Hexagonal ScCo4Si from first principles

ScCo4Si was modelled from YCo4Si (P-6m2) by replacing Y by Sc.

VASP relaxed the cell in PBE, with PBE PAW potentials (Si, Sc_sv, Co), a 500 eV cutoff, Gaussian smearing of 0.1 eV. That geometry also served for r2SCAN (GPAW). A copy was also relaxed with the machine-learned potential MACE-MPA-0.

Computing times, on virtual CPUs of a shared server
Method | k-points | One run
PBE (VASP) | 8×8×10 | not given
r2SCAN (GPAW) | 8×8×10 | 3.1 min on 8 CPUs
MACE-MPA-0 | n/a | under 1 s on 1 CPU
One run is the wall time to compute the 6-atom cell from scratch, at fixed geometry with those k-points, plus any analysis of its bands, orbitals and charges, which differs between methods.

The density of states is a broadened average over interpolated bands, and can be 20% or more from the value at the Fermi level itself. Bulk ScCo4Si was computed with parallel spins. At its relaxed geometry under PBE, one antiparallel start ends about 35 meV per magnetic atom higher, and no other order was tried.

The crystal is hexagonal (P-6m2). Its primitive cell in POSCAR format:
ScCo4Si
1.0
4.8834 0 0
-2.4417 4.2292 0
0 0 3.7683
Si Co Sc
1 4 1
Direct
0 0 0
0.3333 0.6667 0
0.6667 0.8333 0.5
0.1667 0.8333 0.5
0.1667 0.3333 0.5
0.6667 0.3333 0

At 0 K, MACE-MPA-0 finds it unstable, with imaginary vibration in a supercell of 48 atoms (down to 72i cm⁻¹).

Formation energy (eV/atom): PBE gives −0.342, MACE-MPA-0 gives −0.352
Spin moment per atom (μB): PBE gives 0.69, r2SCAN gives 0.94
Volume per atom (Å³): PBE gives 12.97, MACE-MPA-0 gives 12.98
Bulk modulus (GPa): MACE-MPA-0 gives 161
Density of states at E_F (states/eV per atom): PBE gives 1.17, r2SCAN gives 0.66

It has no band gap in PBE, and the states at the Fermi level are mainly Co d.